Crystal record: Pd9Cd2In (P-3m1)

Pd9Cd2In was modelled from Pd3In (Pm-3m) by replacing 66.7% of the In by Cd in an ordered pattern.

We optimised the atoms and lattice with plane-wave r2SCAN, keeping the symmetry. For comparison we relaxed it with the hybrid HSE12, PBEsol and the machine-learned potential PET-MAD-S 1.6.

Computing times, on virtual CPUs of a shared AMD EPYC server
Method | k-points | One run
r2SCAN | 7×7×5 | 86 s on 1 CPU
PBEsol | 7×7×5 | 58 s on 1 CPU
HSE12 | 7×7×5 | 42 s on 12 CPUs
PET-MAD-S 1.6 | n/a | under 1 s on 1 CPU
One run is the wall time to compute the 12-atom cell from scratch, at fixed geometry with those k-points, plus any analysis of its bands, orbitals and charges, which differs between methods.

HSE12 tends to make a metal's bands too wide and its moments too large, so a GGA is often nearer to measurement. HSE12 is a refit of the screened hybrid HSE06, with more exact exchange. The density of states is a broadened average over interpolated bands, and can be 20% or more from the value at the Fermi level itself.

The crystal is trigonal, P-3m1 (No. 164), with a = 5.648 Å, c = 6.907 Å. Its sites are Pd 6i (0.3322, 0.1661, 0.168), 3f (0, 1/2, 1/2); Cd 2d (1/3, 2/3, 0.165); In 1b (0, 0, 1/2).

Formation energy (eV/atom): r2SCAN gives −0.349, PBEsol gives −0.310, PET-MAD-S 1.6 gives −0.362
Volume per atom (Å³): r2SCAN gives 15.90, HSE12 gives 15.99, PBEsol gives 15.52, PET-MAD-S 1.6 gives 15.89
Bulk modulus (GPa): PBEsol gives 170, PET-MAD-S 1.6 gives 140
Density of states within 0.4 eV of E_F (states/eV per atom): r2SCAN gives 0.80, HSE12 gives 0.52, PBEsol gives 0.86
Shear modulus (GPa): PBEsol gives 39, PET-MAD-S 1.6 gives 38
Debye temperature from elasticity (K): PBEsol gives 248, PET-MAD-S 1.6 gives 244

It has no band gap in r2SCAN, and the states at the Fermi level are mainly Pd d. It has none in HSE12 either.

At 0 K, r2SCAN finds no imaginary vibration at the zone centre.